Tetragonal Pd2AuSn from first principles

Pd2AuSn was derived from Pd2AgSn (P4/mmm; itself made from Pd2CuSn by substitution) by replacing Ag by Au.

How was it computed?
The geometry is from r2SCAN (our DFT code, 500 eV cutoff) under symmetry constraints. Values from the hybrid HSE06 (our DFT code), PBEsol (our DFT code) and the machine-learned potential MACE-MPA-0 follow a separate relaxation.

Computing times, on virtual CPUs of a shared AMD EPYC server
Method | k-points | One run
r2SCAN (our DFT code) | 10×10×5 | 1.7 min on 1 CPU
r2SCAN (VASP) | 10×10×5 | not given
PBEsol (our DFT code) | 10×10×5 | 52 s on 1 CPU
r2SCAN+SOC (our DFT code) | 10×10×5 | 1.9 min on 2 CPUs
SCAN+rVV10 (VASP) | 10×10×5 | not given
HSE06 (our DFT code) | 8×8×4 | 2.4 min on 6 CPUs
MACE-MPA-0 | n/a | under 1 s on 1 CPU
One run is the wall time to compute the 8-atom cell from scratch, at fixed geometry with those k-points, plus any analysis of its bands, orbitals and charges, which differs between methods.

HSE06 tends to make a metal's bands too wide and its moments too large, so a GGA is often nearer to measurement. The density of states is a broadened average over interpolated bands, and can be 20% or more from the value at the Fermi level itself.

What does the calculation predict?
Property | r2SCAN | HSE06 | PBEsol | MACE-MPA-0
Formation energy (eV/atom) | −0.328 | −0.469 | −0.375 | −0.361
Volume per atom (Å³) | 16.91 | 16.89 | 16.53 | 17.56
Bulk modulus (GPa) | n/a | n/a | 161 | 125
Density of states at E_F (states/eV per atom) | 0.62 | 0.45 | 0.66 | n/a
Shear modulus (GPa) | n/a | n/a | 22 | 31
Debye temperature from elasticity (K) | n/a | n/a | 172 | 204
Highest phonon at Γ (cm⁻¹) | 182 | 185 | 190 | 171

It has no band gap in r2SCAN. It has none in HSE06 either.

What is known of its stability?
At 0 K, r2SCAN finds no imaginary vibration at the zone centre.

Where are the atoms?
The crystal is tetragonal (P4/mmm). Its primitive cell in extended XYZ format, in Å:
8
Lattice="4.0326 0 0 0 4.0326 0 0 0 8.3211" pbc="T T T"
Pd 2.016 2.016 2.086
Pd 2.016 2.016 6.235
Pd 0 2.016 0
Pd 2.016 0 0
Au 0 2.016 4.161
Au 2.016 0 4.161
Sn 0 0 1.897
Sn 0 0 6.424